Relaxed structures: RuAuF6

In RuAuF6, every Ru atom was replaced by Fe or Bi. Each began in the structure of RuAuF6, and the atoms and the lattice relaxed within its symmetry.

RuAuF6 (R-3), spin-polarized, not the ground state, relaxed in r2SCAN (our DFT code):
{"group": "R-3", "cell": {"a": 5.179, "c": 14.994}, "sites": [["Au", "3a", 0, 0, 0], ["F", "18f", 0.0242, 0.3074, 0.4265], ["Ru", "3b", 0, 0, 0.5]]}

RuAuF6 (R-3), spin-polarized, not the ground state, relaxed in PBEsol (our DFT code):
{"group": "R-3", "cell": {"a": 5.253, "c": 14.776}, "sites": [["Au", "3a", 0, 0, 0], ["F", "18f", 0.0098, 0.2978, 0.4254], ["Ru", "3b", 0, 0, 0.5]]}

RuAuF6 (R-3), spin-polarized, not the ground state, relaxed in SOGGA (VASP):
{"group": "R-3", "cell": {"a": 5.187, "c": 14.764}, "sites": [["Au", "3a", 0, 0, 0], ["F", "18f", 0.0145, 0.3039, 0.4251], ["Ru", "3b", 0, 0, 0.5]]}

RuAuF6 (R-3), spin-polarized, not the ground state, relaxed in r2SCAN+rVV10 (our DFT code):
{"group": "R-3", "cell": {"a": 5.097, "c": 14.687}, "sites": [["Au", "3a", 0, 0, 0], ["F", "18f", 0.0153, 0.6288, 0.0917], ["Ru", "3b", 0, 0, 0.5]]}

RuAuF6 (R-3), spin-polarized, not the ground state, relaxed in HSE06 (our DFT code):
{"group": "R-3", "cell": {"a": 5.615, "c": 15.38}, "sites": [["Au", "3a", 0, 0, 0], ["F", "18f", 0.0158, 0.2777, 0.57], ["Ru", "3b", 0, 0, 0.5]]}

RuAuF6 (R-3), spin-polarized, not the ground state, relaxed in PBE0 (VASP):
{"group": "R-3", "cell": {"a": 5.507, "c": 15.362}, "sites": [["Au", "3a", 0, 0, 0], ["F", "18f", 0.0043, 0.2784, 0.5704], ["Ru", "3b", 0, 0, 0.5]]}

FeAuF6 (R-3), spin-polarized, relaxed in PBEsol (our DFT code):
{"group": "R-3", "cell": {"a": 5.425, "c": 13.877}, "sites": [["Au", "3a", 0, 0, 0], ["F", "18f", 0.0228, 0.5976, 0.2446], ["Fe", "3b", 0, 0, 0.5]]}

FeAuF6 (R-3), spin-polarized, relaxed in r2SCAN+rVV10 (our DFT code):
{"group": "R-3", "cell": {"a": 5.011, "c": 14.175}, "sites": [["Au", "3a", 0, 0, 0], ["F", "18f", 0.0096, 0.3146, 0.5786], ["Fe", "3b", 0, 0, 0.5]]}

FeAuF6 (R-3), spin-polarized, relaxed in PBE0 (VASP):
{"group": "R-3", "cell": {"a": 5.352, "c": 13.926}, "sites": [["Au", "3a", 0, 0, 0], ["F", "18f", 0.0156, 0.6111, 0.2464], ["Fe", "3b", 0, 0, 0.5]]}

BiAuF6 (Fm-3m), unstable to distortion according to a learned potential, relaxed in SOGGA (VASP):
{"group": "Fm-3m", "cell": {"a": 8.623}, "sites": [["Au", "4a", 0, 0, 0], ["Bi", "4b", 0, 0, 0.5], ["F", "24e", 0, 0, 0.2462]]}

BiAuF6 (started in Fm-3m), unstable to distortion according to a learned potential, relaxed in r2SCAN+rVV10 (our DFT code):
{"group": "R-3m", "cell": {"a": 6.103, "c": 14.952}, "sites": [["Au", "3a", 0, 0, 0], ["Bi", "3b", 0, 0, 0.5], ["F", "18h", 0.0037, 0.5018, 0.7491]]}

BiAuF6 (started in Fm-3m), unstable to distortion according to a learned potential, relaxed in HSE06 (our DFT code):
{"group": "R-3m", "cell": {"a": 6.114, "c": 14.979}, "sites": [["Au", "3a", 0, 0, 0], ["Bi", "3b", 0, 0, 0.5], ["F", "18h", 0.0023, 0.5012, 0.7495]]}

FeAuF6 (R-3), held on the lattice of RuAuF6, spin-polarized, relaxed in r2SCAN (our DFT code):
{"group": "R-3", "cell": {"a": 5.18, "c": 14.991}, "sites": [["Au", "3a", 0, 0, 0], ["F", "18f", 0.0126, 0.6101, 0.2433], ["Fe", "3b", 0, 0, 0.5]]}

FeAuF6 (R-3), held on the lattice of RuAuF6, spin-polarized, relaxed in PBEsol (our DFT code):
{"group": "R-3", "cell": {"a": 5.254, "c": 14.778}, "sites": [["Au", "3a", 0, 0, 0], ["F", "18f", 0.0164, 0.4199, 0.2417], ["Fe", "3b", 0, 0, 0.5]]}

FeAuF6 (R-3), held on the lattice of RuAuF6, spin-polarized, relaxed in r2SCAN+rVV10 (our DFT code):
{"group": "R-3", "cell": {"a": 5.097, "c": 14.689}, "sites": [["Au", "3a", 0, 0, 0], ["F", "18f", 0.0148, 0.3825, 0.2441], ["Fe", "3b", 0, 0, 0.5]]}
